Computed properties of Zr3ON (R3c)

This crystal was modelled from Zr3O2 (R-3c) by replacing 50% of the O by N in an ordered pattern.

r2SCAN: meta-GGA DFT (VASP), gave the structure
HSE06: hybrid DFT (VASP), at the r2SCAN geometry
PBEsol: plane-wave DFT (VASP), relaxed for itself
MACE-MPA-0: machine-learned potential, relaxed for itself

Computing times, on virtual CPUs of a shared Intel Xeon server
Method | k-points | One run
r2SCAN (VASP) | 7×7×7 | not given
r2SCAN (GPAW) | 7×7×7 | 9.5 min on 8 CPUs
PBEsol (VASP) | 7×7×7 | not given
MS1 (VASP) | 7×7×7 | not given
SCAN (VASP) | 7×7×7 | not given
HSE06 (VASP) | 6×6×6 | not given
MACE-MPA-0 | n/a | under 1 s on 1 CPU
One run is the wall time to compute the 10-atom cell from scratch, at fixed geometry with those k-points, plus any analysis of its bands, orbitals and charges, which differs between methods. HSE06 (VASP) takes its exact exchange from every second k-point along each axis.

HSE06 tends to make a metal's bands too wide and its moments too large, so a GGA is often nearer to measurement. The density of states is a broadened average over interpolated bands, and can be 20% or more from the value at the Fermi level itself.

The crystal is trigonal (R3c). Its primitive cell in extended XYZ format, in Å:
10
Lattice="2.8219 1.6292 5.2303 -2.8219 1.6292 5.2303 0 -3.2585 5.2303" pbc="T T T"
N 0 0 10.397
N 0 0 2.552
O 0 0 5.309
O 0 0 13.154
Zr -0.969 -1.649 6.533
Zr 0.969 1.609 9.148
Zr 1.913 -0.015 6.533
Zr -1.878 0.035 9.148
Zr -0.944 1.664 6.533
Zr 0.909 -1.644 9.148

At 0 K, MACE-MPA-0 finds no imaginary vibration in a supercell of 80 atoms. Its r2SCAN energy of mixing from Zr3O2 and Zr3N2 in the R-3c structure is −11 meV/atom.

Property | r2SCAN | HSE06 | PBEsol | MACE-MPA-0
Formation energy (eV/atom) | −1.990 | n/a | −1.947 | −1.796
Volume per atom (Å³) | 14.43 | n/a | 14.07 | 14.70
Bulk modulus (GPa) | n/a | n/a | n/a | 200
Density of states within 0.4 eV of E_F (states/eV per atom) | 0.41 | 0.33 | 0.45 | n/a

It has no band gap in r2SCAN, and the states at the Fermi level are mainly Zr d. It has none in HSE06 either.